Crystal record: InAl7N5AsP2 (Pm)

This crystal was derived from InAl7N5P3 (Pm; itself made from AlN by substitution) by replacing 33.3% of the P by As in an ordered pattern.

Method
r2SCAN: meta-GGA DFT (our DFT code), gave the structure
HSE06: hybrid DFT (our DFT code), relaxed for itself
PBEsol: plane-wave DFT (our DFT code), relaxed for itself

Computing times, on virtual CPUs of a shared AMD EPYC server
Method | k-points | One run
r2SCAN (our DFT code) | 4×7×2 | 63 s on 1 CPU
r2SCAN (VASP) | 4×7×2 | not given
PBEsol (our DFT code) | 4×7×2 | 40 s on 1 CPU
r2SCAN+D3(BJ) (our DFT code) | 4×7×2 | 34 s on 1 CPU
TM (VASP) | 4×7×2 | not given
HSE06 (our DFT code) | 3×5×2 | 1.9 min on 1 CPU
HSEsol (our DFT code) | 3×5×2 | 98 s on 1 CPU
One run is the wall time to compute the 16-atom cell from scratch, at fixed geometry with those k-points, plus any analysis of its bands, orbitals and charges, which differs between methods. Semilocal runs correct the energies, forces and stresses of HSE06 (our DFT code) and HSEsol (our DFT code) for a coarse k-mesh, and a single run's time leaves them out.

The formation energy's elemental references include orthorhombic P. The HSE06 k-mesh is coarse, which can put its gap about 0.1 eV off.

Structure
The crystal is monoclinic (Pm). Its primitive cell in POSCAR format:
InAl7N5AsP2
1.0
6.0027 0 -0.0158
0 3.4528 0
-0.0291 0 11.1986
N Al As P In
5 7 1 2 1
Direct
0.1502 0 0.4456
0.3715 0.5 0.1969
0.6579 0.5 0.4493
0.6844 0.5 0.926
0.824 0 0.6859
0.3128 0.5 0.4818
0.125 0 0.7363
0.4103 0.5 0.0249
0.64 0.5 0.2809
0.8201 0 0.5035
0.6956 0.5 0.751
0.8023 0 0.9772
0.1887 0 0.9474
0.3365 0.5 0.6813
0.7988 0 0.1846
0.1819 0 0.2473

Stability
At 0 K, r2SCAN finds no imaginary vibration at the zone centre. Its r2SCAN energy of mixing from InAl7N5P3 and InAl7N5As3 in the Pm structure is −4 meV/atom.

Properties
Property | r2SCAN | HSE06 | PBEsol
Band gap (eV) | 0.00 | 0.35 | 0.00
Formation energy (eV/atom) | −0.784 | −0.697 | −0.663
Volume per atom (Å³) | 14.51 | 14.43 | 14.44
Bulk modulus (GPa) | n/a | n/a | 120

It has no band gap in r2SCAN.